Relaxed structures: HgI

Hydrostatic pressure was applied to HgI. The atoms and the lattice relaxed at each pressure.

HgI (I4/mmm), relaxed in BEEF-vdW (VASP):
{"group": "I4/mmm", "cell": {"a": 5.336, "c": 12.02}, "sites": [["Hg", "4e", 0, 0, 0.1123], ["I", "4e", 0, 0, 0.3448]]}

HgI (I4/mmm), at 0.5 GPa, relaxed in HSE06+D3 (VASP):
{"group": "I4/mmm", "cell": {"a": 4.942, "c": 11.688}, "sites": [["Hg", "4e", 0, 0, 0.1122], ["I", "4e", 0, 0, 0.3469]]}

HgI (I4/mmm), at 0.5 GPa, relaxed in rev-vdW-DF2 (Quantum ESPRESSO):
{"group": "I4/mmm", "cell": {"a": 4.838, "c": 11.814}, "sites": [["Hg", "4e", 0, 0, 0.112], ["I", "4e", 0, 0, 0.3496]]}

HgI (I4/mmm), at 0.5 GPa, relaxed in BEEF-vdW (VASP):
{"group": "I4/mmm", "cell": {"a": 5.142, "c": 11.994}, "sites": [["Hg", "4e", 0, 0, 0.1124], ["I", "4e", 0, 0, 0.347]]}

HgI (I4/mmm), at 1 GPa, relaxed in HSE06+D3 (VASP):
{"group": "I4/mmm", "cell": {"a": 4.862, "c": 11.677}, "sites": [["Hg", "4e", 0, 0, 0.1122], ["I", "4e", 0, 0, 0.3477]]}

HgI (I4/mmm), at 1 GPa, relaxed in rev-vdW-DF2 (Quantum ESPRESSO):
{"group": "I4/mmm", "cell": {"a": 4.782, "c": 11.803}, "sites": [["Hg", "4e", 0, 0, 0.1119], ["I", "4e", 0, 0, 0.3503]]}

HgI (I4/mmm), at 1 GPa, relaxed in BEEF-vdW (VASP):
{"group": "I4/mmm", "cell": {"a": 5.027, "c": 11.981}, "sites": [["Hg", "4e", 0, 0, 0.1125], ["I", "4e", 0, 0, 0.3483]]}

HgI (I4/mmm), at 2 GPa, relaxed in HSE06+D3 (VASP):
{"group": "I4/mmm", "cell": {"a": 4.751, "c": 11.657}, "sites": [["Hg", "4e", 0, 0, 0.1122], ["I", "4e", 0, 0, 0.349]]}

HgI (I4/mmm), at 2 GPa, relaxed in BEEF-vdW (VASP):
{"group": "I4/mmm", "cell": {"a": 4.878, "c": 11.96}, "sites": [["Hg", "4e", 0, 0, 0.1124], ["I", "4e", 0, 0, 0.3499]]}
